Crystal record: Ag2MnSiS4 (I-42m)

This crystal was derived from Cu2MnSiS4 (I-42m) by replacing Cu by Ag.

We optimised the atoms and lattice with plane-wave HSE06 in our DFT code, keeping the symmetry. We then ran LDA+U+SOC (VASP; U = 4 eV on Mn d, U = 4 eV on Cu d) on the result. For comparison we relaxed it with r2SCAN (our DFT code) and the machine-learned potential SevenNet-0.

Computing times, on virtual CPUs of a shared AMD EPYC server
Method | k-points | One run
HSE06 (our DFT code) | 4×4×4 | 1.9 min on 2 CPUs
r2SCAN (our DFT code) | 6×6×6 | 95 s on 1 CPU
LDA+U+SOC (VASP) | 6×6×6 | not given
DD-r2SCANH (our DFT code) | 4×4×4 | 69 s on 4 CPUs
SevenNet-0 | n/a | under 1 s on 1 CPU
PBEsol+DMFT (w2dynamics) | 6×6×6 | not given
One run is the wall time to compute the 8-atom cell from scratch, at fixed geometry with those k-points, plus any analysis of its bands, orbitals and charges, which differs between methods. One run of DD-r2SCANH (our DFT code) leaves out the run for its permittivity. Semilocal runs correct the energies, forces and stresses of HSE06 (our DFT code) for a coarse k-mesh, and a single run's time leaves them out. DMFT's k-points and times are for primitive cells, which can have fewer atoms, and one run covers its bands and all the iterations of its loop.

The formation energy's elemental references include antiferromagnetic fcc Mn and the S8 molecule. Bulk Ag2MnSiS4 was computed with parallel spins. At its relaxed geometry under PBEsol, the lower of two antiparallel starts ends within 15 meV per magnetic atom, so the true order is left open.

Tetragonal, I-42m (No. 121), with a = 5.461 Å, c = 11.685 Å
Si 2b (0, 0, 1/2)
S 8i (0.276, 0.276, 0.1072)
Mn 2a (0, 0, 0)
Ag 4d (0, 1/2, 1/4)

Mn has 4 S at 2.47 Å; Si has 4 S at 2.14 Å; Ag has 4 S at 2.56 Å.

At 0 K, PBEsol in our DFT code finds no imaginary vibration at the zone centre.

Property | HSE06 | r2SCAN | LDA+U+SOC | SevenNet-0
Band gap (eV) | 2.37 | 1.58 | 1.11 | n/a
Formation energy (eV/atom) | −0.665 | −0.651 | n/a | −0.424
Spin moment per atom (μB) | 0.62 | 0.62 | 0.62 | n/a
Volume per atom (Å³) | 21.78 | 21.41 | n/a | 21.68
Bulk modulus (GPa) | 61 | 65 | n/a | 50
Harmonic-mean electron mass (m_e) | n/a | 0.791 | n/a | n/a
Harmonic-mean hole mass (m_e) | n/a | 1.03 | n/a | n/a
Shear modulus (GPa) | 19 | 17 | n/a | 11
Debye temperature from elasticity (K) | 261 | 247 | n/a | 198

Dynamical mean-field theory (PBEsol+DMFT in w2dynamics; U = 6 eV and J = 0.76 eV on Mn d; a static U of 3 eV on S p) describes the paramagnet at 600 K. Such results depend on U and J, and a gap is typically 0.6 eV off. The paramagnet is an insulator, whose gap is set by a wide band with few states. It has a gap of about 2.1 eV and unscreened d moments of up to 4.8 μB.